Relaxed structures: Ag14SnGe

One point defect at a time was put into Ag14SnGe: Ag vacancy (site 4 of 7); Sn-on-Ag antisite (site 4 of 7); O interstitial. The perfect cell has 32 atoms. Its lattice was held, and the atoms relaxed.

A neutral Ag vacancy (site 4 of 7) in Ag14SnGe (Amm2), 32-atom cell, relaxed in r2SCAN:
31
Lattice="0 -5.9636 0 9.4759 0 0 0 0 10.0704" pbc="T T T"
Ag 0.01 0 0.04
Ag 0.023 -2.982 0.05
Ag 7.148 -4.493 0.824
Ag 7.148 -1.471 0.824
Ag 2.342 -4.512 0.865
Ag 2.342 -1.452 0.865
Sn 4.72 -2.982 1.66
Ge 4.72 0 1.677
Ag 0.027 -4.496 2.566
Ag 0.027 -1.467 2.566
Ag 7.154 -2.982 3.344
Ag 7.125 0 3.348
Ag 2.324 -2.982 3.358
Ag 4.71 -4.482 4.158
Ag 4.71 -1.482 4.158
Ag 9.473 -2.982 5.052
Ag 0.002 0 5.059
Ag 2.312 -4.469 5.833
Ag 2.312 -1.494 5.833
Ag 7.141 -4.453 5.854
Ag 7.141 -1.511 5.854
Ge 4.73 -2.982 6.688
Sn 4.708 0 6.656
Ag 0.003 -4.469 7.585
Ag 0.003 -1.495 7.585
Ag 2.366 -2.982 8.389
Ag 7.137 -2.982 8.388
Ag 2.328 0 8.396
Ag 7.142 0 8.379
Ag 4.744 -4.484 9.213
Ag 4.744 -1.48 9.213

A neutral Ag vacancy (site 4 of 7) in Ag14SnGe (Amm2), 32-atom cell, relaxed in PBEsol:
31
Lattice="0 -5.892 0 9.3469 0 0 0 0 9.9609" pbc="T T T"
Ag 0.019 -2.946 0.044
Ag 0.007 0 0.034
Ag 7.043 -4.439 0.823
Ag 7.043 -1.453 0.823
Ag 2.315 -4.454 0.853
Ag 2.315 -1.438 0.853
Sn 4.662 -2.946 1.634
Ge 4.642 0 1.67
Ag 0.025 -4.439 2.532
Ag 0.025 -1.453 2.532
Ag 2.303 -2.946 3.32
Ag 7.048 -2.946 3.315
Ag 7.02 0 3.317
Ag 4.647 -4.428 4.111
Ag 4.647 -1.464 4.111
Ag 9.345 -2.946 4.996
Ag 0.007 0 4.998
Ag 2.291 -4.414 5.772
Ag 7.039 -4.401 5.796
Ag 2.291 -1.478 5.772
Ag 7.039 -1.491 5.796
Ge 4.666 -2.946 6.611
Sn 4.652 0 6.586
Ag 0.004 -4.415 7.497
Ag 0.004 -1.477 7.497
Ag 2.34 -2.946 8.298
Ag 7.034 -2.946 8.301
Ag 2.304 0 8.304
Ag 7.038 0 8.295
Ag 4.679 -4.43 9.111
Ag 4.679 -1.462 9.111

A neutral Sn-on-Ag antisite (site 4 of 7) in Ag14SnGe (Amm2), 32-atom cell, relaxed in r2SCAN:
32
Lattice="0 -5.9636 0 9.4759 0 0 0 0 10.0704" pbc="T T T"
Ag 2.322 -4.472 0.783
Ag 7.173 -4.476 0.814
Ag 2.322 -1.491 0.783
Ag 7.173 -1.487 0.814
Ge 4.857 0 1.598
Sn 4.755 -2.982 1.662
Ag 9.451 -4.462 2.529
Ag 9.451 -1.501 2.529
Ag 2.351 -2.982 3.346
Ag 7.109 0 3.345
Ag 7.145 -2.982 3.359
Sn 2.352 0 3.35
Ag 4.77 -4.446 4.224
Ag 4.77 -1.517 4.224
Ag 9.446 -2.982 5.067
Ag 9.426 0 5.094
Ag 7.13 -4.459 5.868
Ag 2.321 -4.444 5.882
Ag 2.321 -1.52 5.882
Ag 7.13 -1.504 5.868
Ge 4.713 -2.982 6.723
Sn 4.748 0 6.738
Ag 9.464 -4.463 7.577
Ag 9.464 -1.5 7.577
Ag 2.366 -2.982 8.373
Ag 7.096 -2.982 8.379
Ag 2.326 0 8.374
Ag 7.142 0 8.39
Ag 4.738 -4.479 9.245
Ag 4.738 -1.484 9.245
Ag 9.473 -2.982 10.064
Ag 9.474 0 10.062

A neutral Sn-on-Ag antisite (site 4 of 7) in Ag14SnGe (Amm2), 32-atom cell, relaxed in PBEsol:
32
Lattice="0 -5.892 0 9.3469 0 0 0 0 9.9609" pbc="T T T"
Ag 2.302 -4.424 0.787
Ag 7.071 -4.42 0.805
Ag 2.302 -1.468 0.787
Ag 7.071 -1.472 0.805
Sn 4.684 -2.946 1.641
Ge 4.817 0 1.564
Ag 9.32 -4.408 2.502
Ag 9.32 -1.484 2.502
Ag 2.32 -2.946 3.314
Ag 7.036 -2.946 3.324
Sn 2.305 0 3.323
Ag 7.006 0 3.313
Ag 4.698 -4.399 4.165
Ag 4.698 -1.493 4.165
Ag 9.32 -2.946 5.01
Ag 9.299 0 5.037
Ag 2.294 -4.39 5.822
Ag 7.026 -4.404 5.806
Ag 2.294 -1.502 5.822
Ag 7.026 -1.488 5.806
Ge 4.661 -2.946 6.648
Sn 4.678 0 6.651
Ag 9.334 -4.41 7.497
Ag 9.334 -1.482 7.497
Ag 2.34 -2.946 8.287
Ag 6.998 -2.946 8.29
Ag 2.301 0 8.286
Ag 7.036 0 8.299
Ag 4.673 -4.423 9.135
Ag 4.673 -1.469 9.135
Ag 0.005 -2.946 9.958
Ag 0.002 0 9.958

A neutral O interstitial in Ag14SnGe (Amm2), 32-atom cell, relaxed in r2SCAN:
33
Lattice="0 -5.9636 0 9.4759 0 0 0 0 10.0704" pbc="T T T"
Ag 0.042 -5.946 0.041
Ag 0.06 -2.965 0.046
Ag 2.365 -4.454 0.807
Ag 2.337 -1.467 0.837
Ag 7.202 -1.458 0.844
Ag 7.189 -4.468 0.868
Ge 4.746 -5.954 1.731
Sn 4.788 -3.001 1.699
Ag 0.036 -4.449 2.547
Ag 0.034 -1.47 2.545
Ag 7.139 -5.954 3.335
Ag 2.388 -5.916 3.313
Ag 2.356 -2.95 3.346
Ag 7.172 -2.962 3.374
Ag 4.824 -4.465 4.187
Ag 4.75 -1.424 4.188
Ag 9.46 -5.957 5.01
Ag 9.474 -2.944 5.043
Ag 2.171 -4.502 5.817
Ag 7.241 -1.458 5.82
Ag 2.307 -1.384 5.838
Ag 7.192 -4.465 5.873
Ge 4.258 -3.042 6.341
Sn 4.789 -5.9 6.767
O 5.473 -2.138 7.338
Ag 0.02 -4.461 7.593
Ag 0.037 -1.466 7.586
Ag 2.368 -5.949 8.402
Ag 7.21 -5.893 8.44
Ag 2.392 -2.978 8.378
Ag 7.274 -2.993 8.482
Ag 4.777 -4.501 9.283
Ag 4.726 -1.417 9.443

A neutral O interstitial in Ag14SnGe (Amm2), 32-atom cell, relaxed in PBEsol:
33
Lattice="0 -5.892 0 9.3469 0 0 0 0 9.9609" pbc="T T T"
Ag 0.044 -5.875 0.043
Ag 0.062 -2.933 0.048
Ag 2.346 -4.403 0.803
Ag 2.313 -1.451 0.831
Ag 7.101 -1.443 0.84
Ag 7.084 -4.418 0.864
Ge 4.69 -5.872 1.692
Sn 4.721 -2.951 1.678
Ag 0.039 -4.398 2.52
Ag 0.035 -1.455 2.522
Ag 2.362 -5.854 3.277
Ag 7.036 -5.881 3.301
Ag 2.334 -2.921 3.316
Ag 7.068 -2.929 3.339
Ag 4.744 -4.421 4.132
Ag 4.693 -1.412 4.14
Ag 9.32 -5.88 4.961
Ag 9.343 -2.914 4.991
Ag 2.153 -4.457 5.752
Ag 7.073 -4.401 5.82
Ag 2.268 -1.375 5.772
Ag 7.134 -1.438 5.761
Ge 4.191 -3.015 6.262
Sn 4.716 -5.835 6.689
O 5.417 -2.108 7.265
Ag 0.022 -4.409 7.509
Ag 0.035 -1.448 7.507
Ag 2.341 -5.874 8.313
Ag 2.364 -2.936 8.285
Ag 7.107 -5.828 8.352
Ag 7.173 -2.963 8.397
Ag 4.716 -4.419 9.166
Ag 4.665 -1.387 9.33
